Tetragonal MgYScAu2 from first principles

MgYScAu2 was derived from MgLaScPt2 (I-4m2) by replacing La by Y, then replacing Pt by Au.

r2SCAN: meta-GGA DFT (our DFT code), gave the structure
HSE06: hybrid DFT (our DFT code), relaxed for itself
PBEsol: plane-wave DFT (our DFT code), relaxed for itself
SevenNet-0: machine-learned potential, relaxed for itself

Computing times, on virtual CPUs of a shared Intel Xeon server
Method | k-points | One run
r2SCAN (our DFT code) | 9×9×9 | 3 min on 1 CPU
r2SCAN (VASP) | 9×9×9 | not given
PBEsol (our DFT code) | 9×9×9 | 2 min on 1 CPU
mBEEF (VASP) | 9×9×9 | not given
r2SCAN (our DFT code, second run) | 9×9×9 | 1.8 min on 1 CPU
HISS (our DFT code) | 7×7×7 | 2.7 min on 4 CPUs
HSE06 (our DFT code) | 7×7×7 | 2.6 min on 4 CPUs
SevenNet-0 | n/a | under 1 s on 1 CPU
One run is the wall time to compute the 5-atom cell from scratch, at fixed geometry with those k-points, plus any analysis of its bands, orbitals and charges, which differs between methods.

HSE06 tends to make a metal's bands too wide and its moments too large, so a GGA is often nearer to measurement. The density of states is a broadened average over interpolated bands, and can be 20% or more from the value at the Fermi level itself.

The crystal is tetragonal (I-4m2). Its primitive cell in extended XYZ format, in Å:
5
Lattice="0.0016 -4.1991 0 -4.1991 -0.0016 0 2.0987 2.1003 -6.3096" pbc="T T T"
Mg -2.1 -0.001 -3.155
Sc 0.001 -2.1 -3.155
Y 0 0 0
Au -2.099 -2.1 -1.367
Au 0 0 -4.943

Property | Method and value
Formation energy (eV/atom) | r2SCAN gives −0.675, HSE06 gives −0.629, PBEsol gives −0.614, SevenNet-0 gives −0.644
Volume per atom (Å³) | r2SCAN gives 22.25, HSE06 gives 22.38, PBEsol gives 21.72, SevenNet-0 gives 23.06
Density of states at E_F (states/eV per atom) | r2SCAN gives 0.83, HSE06 gives 0.67, PBEsol gives 0.91
Highest phonon at Γ (cm⁻¹) | r2SCAN gives 322, HSE06 gives 328, PBEsol gives 324, SevenNet-0 gives 256

It has no band gap in r2SCAN. It has none in HISS or HSE06 either. Local-orbital rev-vdW-DF2 in the program CP2K has no result, as it failed a test of convergence.

At 0 K, r2SCAN finds no imaginary vibration at the zone centre, though SevenNet-0 finds it unstable against strain.